Computed properties of HfMo2VC4 (I4/mmm)

HfMo2VC4 was modelled from HfNb2VC4 (I4/mmm; itself made from HfC by substitution) by replacing Nb by Mo.

Method
Structure relaxed by r2SCAN in our DFT code. Also run on that structure: the hybrid HSE06 (our DFT code). Relaxed separately: PBEsol (our DFT code).

Computing times, on virtual CPUs of a shared AMD EPYC server
Method | k-points | One run
r2SCAN (our DFT code) | 12×12×12 | 74 s on 1 CPU
r2SCAN (VASP) | 12×12×12 | not given
PBEsol (our DFT code) | 12×12×12 | 39 s on 1 CPU
TM (VASP) | 12×12×12 | not given
r2SCAN+D3(BJ)-ATM+SOC (our DFT code) | 12×12×12 | 2.1 min on 2 CPUs
HSE06 (our DFT code) | 10×10×10 | 56 s on 12 CPUs
One run is the wall time to compute the 8-atom cell from scratch, at fixed geometry with those k-points, plus any analysis of its bands, orbitals and charges, which differs between methods.

A machine-learned potential finds that this structure, once disturbed, distorts and gains at least 12 meV per atom. The formation energy's elemental references include diamond-cubic C. HSE06 tends to make a metal's bands too wide and its moments too large, so a GGA is often nearer to measurement. The density of states is a broadened average over interpolated bands, and can be 20% or more from the value at the Fermi level itself.

Structure
data_HfMo2VC4
_symmetry_space_group_name_H-M 'I4/mmm'
_symmetry_Int_Tables_number 139
_cell_length_a 4.392
_cell_length_b 4.392
_cell_length_c 8.71
_cell_angle_alpha 90
_cell_angle_beta 90
_cell_angle_gamma 90
loop_
_atom_site_label
_atom_site_fract_x
_atom_site_fract_y
_atom_site_fract_z
C1 0 0 0.2568
C2 0 0.5 0
V1 0 0 0.5
Mo1 0 0.5 0.25
Hf1 0 0 0

Stability
At 0 K, PBEsol finds no imaginary vibration at the zone centre, though the machine-learned potential PET-MAD-S 1.6 finds it unstable, with imaginary vibration at the zone centre (down to 148i cm⁻¹).

Properties
Property | Method and value
Formation energy (eV/atom) | r2SCAN gives −0.338, PBEsol gives −0.307
Volume per atom (Å³) | r2SCAN gives 10.50, PBEsol gives 10.29
Bulk modulus (GPa) | PBEsol gives 318
Density of states at E_F (states/eV per atom) | r2SCAN gives 0.52, HSE06 gives 0.42, PBEsol gives 0.52
Shear modulus (GPa) | PBEsol gives 192

It has no band gap in r2SCAN, and the states at the Fermi level are mainly Mo d and V d. It has none in HSE06 either.